Relaxed structures from a DFT study of Cu on Ge's site in GeSe (Pnma)

They can include metastable forms and reference structures, such as a clean host or a free molecule. Learned potentials proposed many of the starting structures, and made any amorphous part.

A periodic cell (CuGe47Se48, charge +1), relaxed in r2SCAN+rVV10:
96
Lattice="-10.9665 0 9.0978 10.9665 0 9.0978 0 11.3908 9.0978" pbc="T T T"
Se -1.624 0.931 2.32
Ge -1.36 2.818 4.028
Se 3.85 0.975 4.457
Ge 1.368 0.974 5.027
Ge 1.383 4.779 5.03
Ge -4.142 0.93 6.295
Se 1.646 2.877 6.719
Se 1.634 6.673 6.743
Se -1.636 0.942 6.875
Se -1.637 4.729 6.881
Ge 4.147 2.877 7.318
Ge -1.354 2.836 8.573
Ge -1.35 6.627 8.577
Se -7.1 0.975 8.967
Se 3.847 0.972 9.003
Se 3.849 4.77 9.015
Se -3.849 2.828 9.16
Se 7.118 2.836 9.157
Se -3.852 6.625 9.155
Ge 1.349 0.975 9.598
Ge 1.347 4.756 9.608
Ge 1.315 8.544 9.631
Cu -9.079 0.957 10.214
Ge -4.142 8.522 10.848
Ge -4.153 0.931 10.858
Ge 6.847 0.932 10.862
Ge -4.152 4.724 10.852
Ge 6.839 4.733 10.852
Se 1.645 2.862 11.299
Se -9.365 2.974 11.321
Se 1.645 6.634 11.307
Se -1.642 0.93 11.435
Se -1.645 4.724 11.431
Se -1.639 8.519 11.428
Se 1.589 10.359 11.352
Ge -6.881 2.923 11.883
Ge 4.147 2.872 11.884
Ge 4.147 6.647 11.897
Ge -6.829 6.693 11.878
Ge 4.082 10.418 11.889
Ge -1.345 2.83 13.126
Ge -1.344 6.625 13.124
Ge -1.35 10.428 13.119
Se 3.833 0.97 13.576
Se -7.094 4.806 13.605
Se 3.829 4.751 13.588
Se 3.883 8.532 13.62
Se -7.132 8.584 13.568
Se -3.845 2.839 13.713
Se 7.098 2.832 13.696
Se -3.848 6.632 13.716
Se 7.125 6.625 13.704
Se -3.86 10.426 13.691
Ge 1.382 8.554 14.133
Ge 1.342 0.968 14.164
Ge 1.332 4.746 14.178
Ge -4.131 0.936 15.404
Ge -4.12 4.732 15.414
Ge 6.822 4.724 15.401
Ge -4.151 8.538 15.395
Ge 6.834 8.525 15.399
Se 1.638 10.463 15.822
Se 1.631 2.845 15.868
Se 1.621 6.658 15.854
Se -1.639 0.935 15.991
Se -1.623 4.735 15.991
Se -1.653 8.54 15.981
Se 9.332 8.528 15.985
Ge 4.137 2.858 16.427
Ge 4.124 6.644 16.427
Ge -6.832 6.692 16.442
Ge -6.842 10.47 16.436
Ge 4.138 10.464 16.409
Ge -1.345 2.84 17.696
Ge -1.347 6.646 17.679
Ge -1.344 10.438 17.67
Ge 9.617 10.421 17.692
Se 3.856 4.747 18.126
Se -7.129 8.585 18.138
Se 3.857 8.564 18.106
Se -3.851 6.636 18.253
Se -3.842 10.434 18.257
Se 7.114 10.424 18.256
Ge 1.336 4.782 18.696
Ge 1.355 8.583 18.694
Ge -4.149 8.532 19.945
Se 1.639 6.7 20.383
Se 1.644 10.476 20.392
Se -1.625 4.728 20.525
Se -1.644 8.526 20.527
Ge 4.146 10.479 20.972
Ge -1.34 6.625 22.218
Ge -1.341 10.423 22.222
Se -3.84 10.431 22.807
Ge 1.341 8.581 23.263
Se 1.627 10.474 24.962

A periodic cell (CuGe23Se24, charge +1), relaxed in r2SCAN+rVV10:
48
Lattice="0 -3.7969 -9.0978 0 -11.3908 0 -10.9665 0 -4.5489" pbc="T T T"
Ge -9.744 -10.306 -12.967
Ge -9.822 -6.596 -12.875
Se -9.429 -12.292 -11.449
Se -9.204 -8.492 -11.273
Se -9.335 -4.784 -11.209
Ge -6.905 -12.298 -10.998
Ge -6.838 -4.665 -10.889
Ge -6.66 -8.47 -10.818
Ge -1.268 -8.627 -9.613
Se -7.015 -10.416 -9.193
Se -7.065 -2.739 -9.226
Se -6.915 -6.554 -9.127
Se -3.626 -12.504 -9.002
Se -3.743 -8.682 -9.038
Se -3.713 -4.894 -9.012
Ge -9.4 -6.451 -8.912
Ge -9.486 -10.41 -8.766
Ge -9.542 -2.77 -8.741
Ge -4.069 -10.596 -7.365
Ge -4.092 -6.804 -7.355
Ge -4.073 -3.018 -7.326
Se -9.324 -8.519 -7.057
Se -9.322 -4.682 -7.095
Se -9.365 -12.271 -7.045
Se -1.623 -10.552 -6.714
Se -1.638 -6.77 -6.677
Se -1.632 -2.975 -6.705
Ge -6.9 -4.661 -6.277
Ge -7 -12.219 -6.206
Ge -6.858 -8.536 -6.192
Ge -1.361 -12.462 -5.029
Ge -1.35 -8.67 -4.994
Ge -1.364 -4.85 -4.999
Cu -9.764 -9.195 -4.681
Se -7.633 -10.344 -4.568
Se -7.28 -6.55 -4.623
Se -7.376 -2.759 -4.62
Se -3.86 -12.464 -4.516
Se -3.842 -8.682 -4.482
Se -3.826 -4.9 -4.451
Ge -4.17 -10.584 -2.807
Ge -4.101 -6.814 -2.758
Ge -4.134 -2.963 -2.803
Se -1.666 -10.585 -2.237
Se -1.583 -6.78 -2.186
Se -1.641 -2.946 -2.206
Ge -1.242 -8.718 -0.63
Ge -1.244 -1.067 -0.522

A periodic cell (CuGe23Se24, charge -3), relaxed in r2SCAN+rVV10:
48
Lattice="0 -3.7969 -9.0978 0 -11.3908 0 -10.9665 0 -4.5489" pbc="T T T"
Ge -9.811 -6.618 -13.054
Ge -9.82 -10.42 -13.042
Cu -10.654 -14.251 -12.516
Se -9.46 -12.291 -11.397
Se -9.297 -8.503 -11.367
Se -9.449 -4.753 -11.393
Ge -6.949 -4.64 -11.056
Ge -6.977 -12.318 -11.024
Ge -6.778 -8.484 -10.872
Se -7.131 -2.806 -9.285
Se -7.045 -10.43 -9.221
Se -7.025 -6.541 -9.232
Se -3.75 -8.586 -9.05
Se -3.367 -12.439 -9.015
Se -3.34 -4.699 -8.982
Ge -9.53 -10.41 -8.769
Ge -9.513 -6.605 -8.809
Ge -9.588 -2.801 -8.705
Ge -3.99 -10.561 -7.419
Ge -3.981 -6.608 -7.394
Ge -4.035 -2.878 -7.381
Se -9.261 -8.505 -7.068
Se -9.276 -12.309 -7.05
Se -9.335 -4.714 -7.031
Se -1.617 -10.446 -6.618
Se -1.643 -6.669 -6.586
Se -1.704 -2.897 -6.4
Ge -6.921 -4.69 -6.275
Ge -6.862 -12.195 -6.198
Ge -6.862 -8.575 -6.226
Ge -1.397 -12.342 -4.861
Ge -1.437 -8.533 -4.908
Se -7.619 -10.393 -4.664
Se -7.325 -6.613 -4.633
Se -4.054 -4.828 -4.584
Se -7.312 -2.789 -4.608
Se -3.938 -8.639 -4.464
Ge -1.516 -4.802 -4.534
Se -3.895 -12.318 -4.44
Ge -4.25 -6.706 -2.822
Ge -4.216 -2.931 -2.846
Ge -4.059 -10.49 -2.652
Se -1.508 -10.437 -2.355
Se -1.795 -6.672 -2.365
Se -1.77 -2.942 -2.406
Ge -1.357 -4.794 -0.757
Ge -0.74 -0.572 -0.461
Ge -0.773 -8.954 -0.437

A periodic cell (CuGe47Se48, charge -3), relaxed in r2SCAN+rVV10:
96
Lattice="-10.9665 0 9.0978 10.9665 0 9.0978 0 11.3908 9.0978" pbc="T T T"
Cu 0.262 0.946 1.08
Se -1.725 0.951 2.606
Ge -1.384 2.912 4.182
Se 3.854 0.95 4.422
Ge 1.38 0.95 5.009
Ge 1.373 4.759 5.011
Ge -4.134 0.941 6.371
Se 1.652 2.854 6.724
Se 1.645 6.649 6.774
Se -1.621 0.949 6.915
Se -1.633 4.736 6.884
Ge 4.159 2.869 7.278
Ge -1.319 6.738 8.455
Ge -1.358 2.864 8.602
Se 3.914 0.952 8.982
Se 3.907 4.74 9.011
Se -7.141 0.954 9.081
Se 7.421 2.738 9.098
Se -3.852 2.874 9.14
Se -3.816 6.715 9.125
Ge 1.408 0.95 9.556
Ge 1.396 4.744 9.578
Ge 1.338 8.576 9.641
Ge 6.797 0.944 10.733
Ge -4.182 0.938 10.809
Ge 6.939 4.6 10.777
Ge -4.09 4.819 10.837
Ge -4.026 8.676 10.776
Se 1.648 2.832 11.268
Se -9.464 2.861 11.326
Se 1.629 6.61 11.302
Se 1.505 10.433 11.335
Se -1.642 0.942 11.373
Se -1.599 4.777 11.408
Se -1.589 8.584 11.447
Ge -6.988 2.835 11.769
Ge 3.986 10.463 11.768
Ge 4.151 2.839 11.886
Ge 4.123 6.621 11.879
Ge -6.854 6.672 11.869
Ge -1.353 2.849 13.088
Ge -1.386 6.631 13.193
Ge -1.373 10.375 13.261
Se -7.102 4.759 13.543
Se 3.865 8.545 13.547
Se 3.873 0.945 13.584
Se -3.846 2.838 13.643
Se 3.852 4.721 13.59
Se 7.058 6.58 13.617
Se -3.912 6.692 13.602
Se -7.128 8.566 13.585
Se 7.077 2.847 13.773
Se -3.883 10.433 13.763
Ge 1.373 8.529 14.097
Ge 1.359 0.948 14.214
Ge 1.335 4.698 14.208
Ge -4.027 4.772 15.338
Ge 6.934 8.504 15.35
Ge -4.001 0.941 15.397
Ge 6.809 4.771 15.423
Ge -4.159 8.505 15.405
Se -1.574 4.827 15.74
Se -1.462 0.955 15.774
Se 9.382 8.454 15.756
Se 1.652 10.434 15.816
Se 1.685 2.823 15.912
Se 1.636 6.638 15.864
Se -1.635 8.55 15.97
Ge 4.141 6.604 16.425
Ge -6.821 6.693 16.441
Ge 4.158 10.429 16.374
Ge 4.23 2.77 16.547
Ge -6.735 10.523 16.554
Ge -1.315 6.545 17.537
Ge -0.852 2.484 17.713
Ge -1.362 10.414 17.696
Ge 10.127 10.812 17.703
Se 3.906 8.55 18.098
Se 3.891 4.737 18.171
Se -3.814 6.552 18.214
Se -7.085 8.56 18.185
Se -3.858 10.394 18.231
Se 7.419 10.539 18.198
Ge 1.349 4.714 18.723
Ge 1.396 8.546 18.672
Ge -4.1 8.446 19.923
Se 1.619 6.68 20.394
Se 1.649 10.456 20.362
Se -1.612 8.502 20.507
Se -1.594 4.697 20.557
Ge 4.153 10.447 20.982
Ge -1.358 10.426 22.186
Ge -1.383 6.646 22.291
Se -3.848 10.435 22.748
Ge 1.322 8.586 23.32
Se 1.683 10.467 25.019

A periodic cell (CuGe47Se48, charge -3), relaxed in r2SCAN+rVV10:
96
Lattice="-10.9665 0 9.0978 10.9665 0 9.0978 0 11.3908 9.0978" pbc="T T T"
Se -1.737 0.95 2.205
Ge -1.338 2.807 3.888
Se 3.885 0.942 4.482
Ge 1.382 4.713 5.048
Ge 1.399 0.946 5.061
Ge -4.128 0.947 6.255
Se 1.681 2.843 6.764
Se -1.627 4.68 6.829
Se 1.64 6.63 6.783
Se -1.627 0.946 6.86
Ge 4.235 2.855 7.389
Ge -1.331 6.678 8.438
Ge -1.361 2.837 8.555
Se 7.134 2.812 8.996
Se 3.873 4.769 9.047
Se -7.206 0.954 9.109
Se 3.835 0.954 9.072
Se -3.845 6.653 9.085
Se -3.859 2.839 9.162
Ge 1.336 0.955 9.614
Ge 1.361 4.75 9.614
Cu -9.684 0.941 9.727
Ge 1.346 8.553 9.707
Ge 6.679 0.949 10.614
Ge 6.823 4.628 10.689
Ge -4.147 8.649 10.693
Ge -4.104 4.795 10.831
Ge -4.116 0.942 10.888
Se 1.655 2.848 11.306
Se 1.636 6.61 11.35
Se -1.641 8.586 11.323
Se -9.384 2.84 11.378
Se -1.614 4.775 11.413
Se 1.584 10.428 11.37
Se -1.613 0.954 11.452
Ge -6.905 2.854 11.873
Ge 4.178 2.869 11.908
Ge 4.157 6.627 11.938
Ge -6.81 6.66 11.921
Ge 4.06 10.429 11.866
Ge -1.357 10.49 12.987
Ge -1.386 6.716 13.097
Ge -1.358 2.892 13.151
Se 3.884 0.955 13.594
Se 3.825 4.735 13.631
Se -7.078 4.757 13.614
Se 7.068 6.571 13.609
Se -3.894 6.71 13.605
Se 3.89 8.534 13.621
Se -7.13 8.561 13.61
Se -3.878 10.465 13.646
Se 7.105 2.821 13.653
Se -3.824 2.843 13.756
Ge 1.37 0.948 14.101
Ge 1.275 4.799 14.199
Ge 1.387 8.562 14.161
Ge 6.837 4.712 15.34
Ge -4.136 8.566 15.331
Ge -3.985 4.806 15.4
Ge 6.977 8.48 15.401
Ge -3.888 0.953 15.58
Se -1.334 0.957 15.811
Se 1.72 2.837 15.831
Se -1.547 4.849 15.821
Se 9.416 8.433 15.798
Se 1.641 6.657 15.904
Se -1.632 8.609 15.917
Se 1.68 10.44 15.872
Ge -6.817 6.684 16.446
Ge 4.154 6.612 16.471
Ge 4.231 10.436 16.497
Ge 4.274 2.794 16.6
Ge -6.687 10.511 16.598
Ge -1.333 6.622 17.538
Ge -0.253 2.414 17.592
Ge -1.362 10.443 17.647
Ge 10.72 10.868 17.572
Se 7.134 10.468 18.104
Se 3.874 4.737 18.207
Se -3.84 6.633 18.186
Se 3.86 8.527 18.166
Se -7.085 8.558 18.194
Se -3.858 10.436 18.268
Ge 1.345 8.539 18.729
Ge 1.329 4.724 18.825
Ge -4.104 8.479 19.936
Se -1.641 4.704 20.426
Se 1.654 10.45 20.41
Se 1.629 6.679 20.464
Se -1.618 8.519 20.53
Ge 4.179 10.438 20.99
Ge -1.388 6.579 22.214
Ge -1.36 10.413 22.259
Se -3.825 10.448 22.859
Ge 1.296 8.486 23.272
Se 1.722 10.443 24.919

A periodic cell (CuGe47Se48, charge -3), relaxed in r2SCAN+rVV10:
96
Lattice="-10.9665 0 9.0978 10.9665 0 9.0978 0 11.3908 9.0978" pbc="T T T"
Se -1.684 0.94 2.354
Ge -1.342 2.84 3.999
Se 3.877 0.935 4.452
Ge 1.397 0.937 5.039
Ge 1.385 4.724 5.038
Ge -4.125 0.941 6.297
Se 1.68 2.835 6.749
Se -1.619 4.691 6.848
Se 1.652 6.629 6.788
Se -1.62 0.937 6.882
Ge 4.212 2.846 7.342
Ge -1.325 6.693 8.435
Ge -1.357 2.841 8.571
Se 3.884 0.944 9.039
Se 7.298 2.781 9.007
Se 3.902 4.743 9.032
Se -7.197 0.941 9.131
Se -3.831 6.672 9.091
Se -3.855 2.847 9.151
Ge 1.377 0.944 9.595
Ge 1.393 4.733 9.608
Ge 1.351 8.54 9.696
Cu -10.246 0.948 9.98
Ge 6.754 0.946 10.614
Ge 6.877 4.59 10.702
Ge -4.096 8.675 10.698
Ge -4.091 4.803 10.829
Ge -4.144 0.939 10.858
Se 1.662 2.829 11.297
Se 1.64 6.592 11.344
Se -1.623 0.944 11.422
Se -9.413 2.861 11.385
Se -1.603 4.78 11.406
Se -1.617 8.586 11.367
Se 1.55 10.403 11.377
Ge -6.93 2.834 11.825
Ge 4.03 10.43 11.824
Ge 4.178 2.849 11.917
Ge 4.156 6.6 11.928
Ge -6.817 6.664 11.914
Ge -1.361 2.875 13.119
Ge -1.385 6.69 13.13
Ge -1.355 10.435 13.101
Se 3.881 0.946 13.608
Se 3.836 4.712 13.637
Se -7.081 4.75 13.586
Se 7.066 6.554 13.606
Se -3.903 6.709 13.595
Se 3.88 8.52 13.594
Se -7.128 8.562 13.617
Se -3.836 2.842 13.702
Se 7.101 2.815 13.692
Se -3.875 10.458 13.685
Ge 1.385 8.534 14.15
Ge 1.363 0.943 14.159
Ge 1.295 4.746 14.226
Ge 6.836 4.715 15.368
Ge -4.009 4.795 15.362
Ge -4.142 8.549 15.353
Ge 6.955 8.476 15.369
Ge -3.95 0.944 15.497
Se -1.39 0.95 15.759
Se -1.562 4.853 15.773
Se 9.404 8.419 15.756
Se 1.69 2.816 15.895
Se 1.649 6.639 15.902
Se -1.629 8.583 15.938
Se 1.677 10.432 15.853
Ge 4.207 10.424 16.448
Ge 4.161 6.598 16.467
Ge -6.807 6.681 16.452
Ge 4.263 2.756 16.621
Ge -6.697 10.522 16.618
Ge -1.33 6.591 17.537
Ge -0.469 2.464 17.574
Ge 10.512 10.822 17.566
Ge -1.358 10.425 17.668
Se 3.892 8.531 18.147
Se 7.294 10.489 18.113
Se 3.884 4.73 18.213
Se -3.832 6.595 18.194
Se -7.081 8.55 18.207
Se -3.857 10.415 18.257
Ge 1.375 8.539 18.717
Ge 1.343 4.723 18.802
Ge -4.094 8.459 19.936
Se 1.631 6.677 20.447
Se 1.66 10.449 20.398
Se -1.614 4.687 20.468
Se -1.609 8.504 20.521
Ge 4.178 10.439 21.005
Ge -1.383 6.591 22.24
Ge -1.361 10.412 22.23
Se -3.838 10.433 22.806
Ge 1.304 8.519 23.304
Se 1.689 10.45 24.982

A periodic cell (CuGe23Se24, net moment 1 μB), relaxed in r2SCAN+rVV10 with forces of up to 0.10 eV/Å left:
48
Lattice="0 -3.7969 -9.0978 0 -11.3908 0 -10.9665 0 -4.5489" pbc="T T T"
Cu -9.144 -14.194 -12.534
Se -9.226 -8.517 -11.466
Se -9.286 -12.183 -11.418
Se -9.35 -4.821 -11.432
Ge -6.813 -12.234 -10.806
Ge -6.729 -8.473 -10.787
Ge -6.859 -4.721 -10.827
Ge -1.353 -12.398 -9.63
Ge -1.347 -8.577 -9.63
Ge -1.344 -4.762 -9.628
Se -7.188 -2.789 -9.167
Se -7.127 -10.358 -9.085
Se -7.111 -6.59 -9.104
Se -3.819 -12.407 -9.029
Se -3.815 -8.604 -9.034
Se -3.811 -4.81 -9.032
Ge -9.613 -6.627 -8.656
Ge -9.622 -10.39 -8.642
Ge -9.669 -2.808 -8.645
Ge -4.147 -10.52 -7.354
Ge -4.153 -6.725 -7.358
Ge -4.148 -2.929 -7.348
Se -9.369 -12.296 -6.958
Se -9.366 -4.722 -6.972
Se -9.375 -8.504 -6.922
Se -1.665 -2.875 -6.751
Se -1.679 -10.468 -6.73
Se -1.685 -6.683 -6.725
Ge -6.915 -12.287 -6.347
Ge -6.885 -8.494 -6.344
Ge -6.898 -4.676 -6.332
Ge -1.373 -12.369 -5.059
Ge -1.355 -4.765 -5.063
Ge -1.38 -8.572 -5.031
Se -7.206 -10.4 -4.746
Se -7.174 -6.598 -4.662
Se -7.222 -2.781 -4.666
Se -3.865 -12.404 -4.533
Se -3.87 -8.604 -4.52
Se -3.844 -4.801 -4.511
Ge -9.632 -6.606 -4.032
Ge -9.686 -2.846 -4.02
Ge -4.248 -10.515 -2.847
Ge -4.212 -6.715 -2.84
Ge -4.196 -2.91 -2.841
Se -1.757 -10.487 -2.218
Se -1.73 -6.688 -2.196
Se -1.714 -2.877 -2.201

A periodic cell (CuGe47Se48, net moment 1 μB), relaxed in r2SCAN+rVV10:
96
Lattice="-10.9665 0 9.0978 10.9665 0 9.0978 0 11.3908 9.0978" pbc="T T T"
Se -1.629 0.943 2.317
Ge -1.367 2.833 4.021
Se 3.838 0.98 4.48
Ge 1.354 0.978 5.047
Ge 1.365 4.791 5.06
Ge -4.144 0.941 6.298
Se 1.62 2.879 6.749
Se 1.615 6.683 6.78
Se -1.639 0.951 6.876
Se -1.639 4.743 6.877
Ge 4.119 2.881 7.334
Ge -1.365 2.848 8.576
Ge -1.362 6.639 8.579
Se -7.093 0.984 8.979
Se 3.842 0.979 9.029
Se 3.846 4.775 9.039
Se -3.861 2.842 9.155
Se 7.11 2.843 9.153
Se -3.866 6.635 9.15
Ge 1.344 0.978 9.616
Ge 1.345 4.764 9.623
Ge 1.326 8.559 9.639
Cu -9.07 0.969 10.226
Ge 6.826 4.741 10.849
Ge -4.159 0.942 10.854
Ge 6.841 0.941 10.861
Ge -4.152 4.737 10.854
Ge -4.147 8.531 10.85
Se 1.626 2.867 11.321
Se 1.623 6.644 11.323
Se -1.646 0.943 11.43
Se -9.391 2.973 11.353
Se -1.644 4.738 11.428
Se -1.644 8.533 11.423
Se 1.563 10.371 11.368
Ge -6.907 2.93 11.903
Ge 4.128 2.879 11.903
Ge -6.853 6.698 11.903
Ge 4.123 6.657 11.913
Ge 4.055 10.427 11.903
Ge -1.366 2.839 13.128
Ge -1.36 6.638 13.125
Ge -1.359 10.438 13.118
Se 3.837 0.978 13.602
Se -7.104 4.814 13.633
Se 3.829 4.76 13.609
Se 3.868 8.541 13.639
Se -7.137 8.588 13.6
Se -3.866 2.845 13.707
Se 7.092 2.843 13.696
Se -3.862 6.637 13.712
Se 7.108 6.636 13.698
Se -3.867 10.435 13.694
Ge 1.341 0.974 14.184
Ge 1.326 4.752 14.194
Ge 1.366 8.555 14.16
Ge -4.141 0.941 15.402
Ge -4.127 4.737 15.415
Ge 6.82 4.735 15.402
Ge -4.149 8.542 15.4
Ge 6.829 8.534 15.399
Se 1.619 2.854 15.891
Se 1.607 6.659 15.883
Se 1.615 10.468 15.851
Se -1.644 0.943 15.98
Se -1.626 4.741 15.983
Se -1.647 8.546 15.979
Se 9.33 8.541 15.979
Ge 4.125 2.873 16.438
Ge 4.109 6.655 16.447
Ge -6.846 10.476 16.447
Ge 4.115 10.473 16.426
Ge -6.851 6.699 16.457
Ge -1.352 2.845 17.689
Ge -1.358 6.649 17.68
Ge -1.361 10.445 17.677
Ge 9.604 10.432 17.69
Se 3.85 8.573 18.131
Se 3.853 4.757 18.152
Se -3.865 6.642 18.245
Se -7.126 8.592 18.162
Se -3.86 10.44 18.25
Se 7.101 10.432 18.253
Ge 1.34 4.781 18.719
Ge 1.349 8.584 18.712
Ge -4.151 8.538 19.944
Se 1.617 6.701 20.406
Se 1.625 10.476 20.416
Se -1.638 4.744 20.52
Se -1.646 8.539 20.52
Ge 4.126 10.48 20.996
Ge -1.356 6.639 22.218
Ge -1.364 10.436 22.225
Se -3.863 10.436 22.799
Ge 1.33 8.59 23.288
Se 1.619 10.482 24.991

A periodic cell (CuGe23Se24, net moment 1 μB), relaxed in r2SCAN+rVV10 with forces of up to 0.10 eV/Å left:
48
Lattice="0 -3.7969 -9.0978 0 -11.3908 0 -10.9665 0 -4.5489" pbc="T T T"
Ge -9.698 -10.488 -12.988
Ge -9.676 -6.7 -13.026
Se -9.447 -4.724 -11.474
Se -9.379 -12.332 -11.41
Se -9.281 -8.536 -11.338
Ge -6.939 -4.605 -10.979
Ge -6.962 -12.252 -10.916
Ge -6.772 -8.447 -10.856
Ge -1.29 -12.277 -9.562
Ge -1.283 -8.517 -9.529
Se -7.055 -10.351 -9.151
Se -7.042 -6.495 -9.228
Se -7.158 -2.783 -9.213
Se -3.78 -12.341 -9.016
Se -3.791 -8.525 -9.016
Se -3.66 -4.728 -9.017
Ge -9.526 -10.372 -8.752
Ge -9.507 -6.566 -8.71
Ge -9.594 -2.838 -8.608
Ge -4.198 -10.453 -7.365
Ge -4.145 -6.634 -7.365
Ge -4.112 -2.859 -7.33
Se -9.182 -12.255 -6.978
Se -9.296 -8.461 -7.027
Se -9.27 -4.721 -6.947
Se -1.723 -10.394 -6.681
Se -1.685 -6.609 -6.698
Se -1.649 -2.791 -6.725
Ge -6.685 -12.233 -6.177
Ge -6.886 -8.517 -6.235
Ge -6.83 -4.701 -6.238
Ge -1.288 -4.688 -5.054
Ge -1.31 -12.293 -5.046
Ge -1.395 -8.496 -4.991
Cu -9.691 -11.589 -4.673
Se -7.508 -10.416 -4.652
Se -7.231 -6.601 -4.578
Se -7.194 -2.815 -4.558
Se -3.8 -12.336 -4.444
Se -3.866 -8.519 -4.446
Se -3.749 -4.709 -4.414
Ge -4.154 -10.443 -2.76
Ge -4.146 -6.621 -2.75
Ge -4.065 -2.825 -2.734
Se -1.641 -10.367 -2.214
Se -1.656 -6.597 -2.144
Se -1.557 -2.787 -2.126
Ge -1.221 -0.824 -0.575

A periodic cell (CuGe23Se24, charge +1), relaxed in HSE06:
48
Lattice="0 -3.7969 -9.0978 0 -11.3908 0 -10.9665 0 -4.5489" pbc="T T T"
Ge -9.717 -6.67 -13.072
Cu -9.165 -14.216 -12.456
Se -9.162 -8.527 -11.453
Se -9.21 -12.163 -11.363
Se -9.289 -4.874 -11.376
Ge -6.761 -12.224 -10.761
Ge -6.678 -8.472 -10.757
Ge -6.8 -4.73 -10.798
Ge -1.37 -4.79 -9.665
Se -7.213 -2.787 -9.171
Se -7.122 -10.337 -9.068
Se -7.096 -6.585 -9.087
Se -3.82 -12.427 -9.026
Se -3.814 -8.627 -9.022
Se -3.825 -4.839 -9.023
Ge -9.603 -10.375 -8.666
Ge -9.579 -6.603 -8.683
Ge -9.672 -2.791 -8.658
Ge -4.174 -10.546 -7.351
Ge -4.177 -6.749 -7.35
Ge -4.177 -2.942 -7.354
Se -9.342 -12.282 -7.004
Se -9.343 -8.478 -6.975
Se -9.349 -4.702 -7.003
Se -1.722 -10.46 -6.73
Se -1.718 -6.68 -6.726
Se -1.725 -2.869 -6.747
Ge -6.913 -12.273 -6.336
Ge -6.881 -8.497 -6.33
Ge -6.901 -4.661 -6.349
Ge -1.39 -12.364 -5.075
Ge -1.358 -4.758 -5.075
Ge -1.408 -8.566 -5.038
Se -7.246 -10.4 -4.749
Se -7.174 -6.584 -4.696
Se -7.252 -2.772 -4.695
Se -3.856 -12.384 -4.513
Se -3.875 -8.602 -4.501
Se -3.82 -4.793 -4.508
Ge -9.63 -6.617 -3.998
Ge -4.229 -6.698 -2.854
Ge -4.194 -2.901 -2.856
Ge -4.232 -10.505 -2.831
Se -1.761 -10.492 -2.24
Se -1.77 -6.692 -2.227
Se -1.737 -2.892 -2.23
Ge -1.368 -8.589 -0.569
Ge -1.359 -4.797 -0.569

A periodic cell (CuGe23Se24, net moment 1 μB), relaxed in HSE06:
48
Lattice="0 -3.7969 -9.0978 0 -11.3908 0 -10.9665 0 -4.5489" pbc="T T T"
Cu -9.079 -14.211 -12.504
Se -9.23 -8.52 -11.475
Se -9.291 -12.176 -11.388
Se -9.348 -4.851 -11.399
Ge -6.846 -12.226 -10.806
Ge -6.762 -8.486 -10.801
Ge -6.868 -4.742 -10.839
Ge -1.356 -12.369 -9.631
Ge -1.345 -8.571 -9.632
Ge -1.363 -4.774 -9.625
Se -7.201 -2.801 -9.196
Se -7.138 -10.352 -9.089
Se -7.096 -6.603 -9.117
Se -3.82 -12.395 -9.048
Se -3.815 -8.599 -9.048
Se -3.828 -4.808 -9.049
Ge -9.609 -10.395 -8.604
Ge -9.577 -6.624 -8.637
Ge -9.644 -2.813 -8.614
Ge -4.176 -10.512 -7.375
Ge -4.185 -6.72 -7.379
Ge -4.178 -2.913 -7.376
Se -9.297 -12.307 -6.952
Se -9.308 -4.723 -6.957
Se -9.322 -8.494 -6.918
Se -1.711 -10.452 -6.752
Se -1.715 -6.672 -6.751
Se -1.718 -2.864 -6.764
Ge -6.841 -12.292 -6.344
Ge -6.841 -8.491 -6.329
Ge -6.85 -4.681 -6.311
Ge -1.357 -12.356 -5.097
Ge -1.369 -8.556 -5.068
Ge -1.338 -4.755 -5.099
Se -7.144 -10.407 -4.748
Se -7.185 -2.781 -4.656
Se -7.143 -6.599 -4.648
Se -3.819 -12.388 -4.509
Se -3.826 -8.583 -4.493
Se -3.798 -4.79 -4.497
Ge -9.606 -6.618 -4.034
Ge -9.653 -2.844 -4.027
Ge -4.188 -10.499 -2.83
Ge -4.173 -6.693 -2.824
Ge -4.154 -2.901 -2.834
Se -1.716 -10.477 -2.212
Se -1.708 -6.676 -2.203
Se -1.689 -2.873 -2.206

A periodic cell (CuGe23Se24, charge -1), relaxed in HSE06:
48
Lattice="0 -3.7969 -9.0978 0 -11.3908 0 -10.9665 0 -4.5489" pbc="T T T"
Cu -8.904 -14.212 -12.535
Se -9.273 -8.509 -11.462
Se -9.382 -12.207 -11.372
Se -9.443 -4.796 -11.382
Ge -6.97 -4.736 -10.877
Ge -6.945 -12.23 -10.84
Ge -6.812 -8.484 -10.812
Ge -1.366 -12.371 -9.625
Ge -1.337 -8.561 -9.613
Ge -1.362 -4.76 -9.63
Se -7.2 -2.811 -9.208
Se -7.151 -10.356 -9.101
Se -3.815 -8.592 -9.052
Se -7.101 -6.597 -9.136
Se -3.823 -4.799 -9.068
Se -3.829 -12.385 -9.046
Ge -9.623 -10.402 -8.585
Ge -9.582 -6.637 -8.607
Ge -9.632 -2.813 -8.594
Ge -4.184 -10.499 -7.378
Ge -4.185 -6.702 -7.389
Ge -4.178 -2.913 -7.38
Se -9.275 -12.31 -6.926
Se -9.326 -8.508 -6.882
Se -9.3 -4.724 -6.929
Se -1.714 -10.463 -6.751
Se -1.703 -6.678 -6.761
Se -1.708 -2.874 -6.778
Ge -6.795 -12.307 -6.375
Ge -6.83 -8.475 -6.359
Ge -6.854 -4.684 -6.265
Ge -1.341 -12.376 -5.098
Ge -1.349 -8.566 -5.074
Ge -1.312 -4.762 -5.116
Se -7.001 -10.404 -4.781
Se -7.156 -6.61 -4.617
Se -7.193 -2.766 -4.625
Se -3.81 -12.412 -4.526
Se -3.805 -8.574 -4.503
Se -3.787 -4.8 -4.494
Ge -9.607 -6.636 -4.012
Ge -9.651 -2.804 -4.007
Ge -4.218 -10.509 -2.87
Ge -4.156 -6.696 -2.819
Ge -4.143 -2.911 -2.83
Se -1.73 -10.469 -2.217
Se -1.69 -6.67 -2.188
Se -1.674 -2.873 -2.198
